Relaxed structures: BaCaW2O8

In BaCaW2O8, one O atom in 16 (site 2 of 2) was replaced by N or Cl. All runs used one cell of 24 atoms, in which the atoms and the lattice relaxed.

BaCaW2O8 (C2), relaxed in PBE (VASP):
{"group": "C2", "cell": {"a": 7.833, "b": 12.224, "c": 5.539, "beta": 135.0}, "sites": [["Ba", "2b", 0, 0.25, 0.5], ["Ca", "2a", 0, 0.5, 0], ["O", "4c", 0.1194, 0.6658, 0.3788], ["O", "4c", 0.1511, 0.0783, 0.92], ["O", "4c", 0.2311, 0.9216, 0.3821], ["O", "4c", 0.2406, 0.8342, 0.86], ["W", "2a", 0, 0, 0], ["W", "2b", 0, 0.75, 0.5]]}

N substituting for O (site 2 of 2) in BaCaW2O8 (C2), 1 in 16, spin-polarized, relaxed in PBE (VASP):
24
Lattice="-2.8623 -2.825 -6.1664 2.6814 2.8717 -6.1056 5.4143 -5.5681 0.1032" pbc="T T T"
O 1.152 -0.751 -11.388
O 4.065 -4.641 -11.304
O 1.159 -3.297 -10.076
Ba 2.563 -5.492 -9.164
Ba 2.5 0.031 -9.168
O 4.667 -4.031 -8.15
N 0.381 -1.484 -7.971
O 3.377 -7.254 -7.284
O 3.347 -1.54 -7.125
O 1.796 1.483 -7.001
O 1.751 -4.155 -6.944
Ca -0.109 -5.536 -6.156
W 2.605 -2.805 -6.082
Ca 0.045 0.094 -5.981
O 3.966 -3.534 -5.143
O 1.438 -1.927 -5.033
O 3.968 -6.196 -4.058
O 1.32 -4.877 -4.076
O 1.326 0.738 -4.057
W 2.635 -5.536 -3.024
W 2.578 0.019 -2.942
O 3.323 -4.227 -1.975
O 1.961 -1.417 -1.986
W 0.028 -0.049 -0.103

Cl substituting for O (site 2 of 2) in BaCaW2O8 (C2), 1 in 16, spin-polarized, relaxed in PBE (VASP):
24
Lattice="-2.7714 -2.7854 -6.0453 3.0045 2.9117 -6.2083 5.6723 -5.5936 -0.0482" pbc="T T T"
O 1.572 -0.722 -11.423
O 4.571 -4.762 -11.306
Ba 3.057 -5.417 -9.108
W 5.901 -2.706 -9.14
Cl 0.685 -1.44 -8.178
O 5.237 -4.011 -8.069
O 2.356 1.885 -7.436
O 3.92 -1.389 -7.177
O 3.692 -6.84 -6.893
O 2.307 -3.781 -6.899
Ca 5.738 0.025 -6.233
W 2.934 -8.285 -6.108
Ca 5.41 -5.429 -5.959
W 3.186 -2.536 -5.989
O 4.416 -3.55 -5.147
O 1.793 -1.796 -4.939
O 4.176 -0.895 -4.533
O 1.353 0.744 -4.284
O 4.163 -6.292 -4.045
O 1.53 -5.022 -3.958
W 2.578 -0.415 -3.577
Ba 0.062 -2.845 -3.092
O 2.34 -1.521 -2.158
O 3.562 -4.203 -2.02
